Relaxed structures: Mo2RuCoSi2

Biaxial strain was applied to Mo2RuCoSi2 in the (001) plane. Positive strain is tensile. Indices refer to the conventional cell of the ordered crystal (Pmmm). On the tetragonal axes of the simpler crystal in which Co and Ru aren't told apart, (001) is of the type {001}. The atoms and the rest of the lattice relaxed, so that the only stress is the imposed one.

Mo2RuCoSi2 (Pmmm), -2.4% biaxial strain in the (001) plane, relaxed in PBE (Quantum ESPRESSO):
{"group": "Pmmm", "cell": {"a": 3.75, "b": 4.022, "c": 6.012}, "sites": [["Co", "1a", 0, 0, 0], ["Mo", "2r", 0, 0.5, 0.2297], ["Ru", "1h", 0.5, 0.5, 0.5], ["Si", "2s", 0.5, 0, 0.2409]]}

Mo2RuCoSi2 (Pmmm), -1.2% biaxial strain in the (001) plane, relaxed in PBE (Quantum ESPRESSO):
{"group": "Pmmm", "cell": {"a": 3.796, "b": 4.071, "c": 5.931}, "sites": [["Co", "1a", 0, 0, 0], ["Mo", "2r", 0, 0.5, 0.2297], ["Ru", "1h", 0.5, 0.5, 0.5], ["Si", "2s", 0.5, 0, 0.2409]]}

Mo2RuCoSi2 (Pmmm), +1.2% biaxial strain in the (001) plane, relaxed in PBE (Quantum ESPRESSO):
{"group": "Pmmm", "cell": {"a": 3.888, "b": 4.17, "c": 5.786}, "sites": [["Co", "1a", 0, 0, 0], ["Mo", "2r", 0, 0.5, 0.2292], ["Ru", "1h", 0.5, 0.5, 0.5], ["Si", "2s", 0.5, 0, 0.2416]]}

Mo2RuCoSi2 (Pmmm), +2.4% biaxial strain in the (001) plane, relaxed in PBE (Quantum ESPRESSO):
{"group": "Pmmm", "cell": {"a": 3.934, "b": 4.219, "c": 5.719}, "sites": [["Co", "1a", 0, 0, 0], ["Mo", "2r", 0, 0.5, 0.2292], ["Ru", "1h", 0.5, 0.5, 0.5], ["Si", "2s", 0.5, 0, 0.2423]]}

Mo2RuCoSi2 (Pmmm), +2.4% biaxial strain in the (001) plane, other dimensions held, relaxed in PBE (Quantum ESPRESSO):
{"group": "Pmmm", "cell": {"a": 3.934, "b": 4.219, "c": 5.856}, "sites": [["Co", "1a", 0, 0, 0], ["Mo", "2r", 0, 0.5, 0.2298], ["Ru", "1h", 0.5, 0.5, 0.5], ["Si", "2s", 0.5, 0, 0.2416]]}
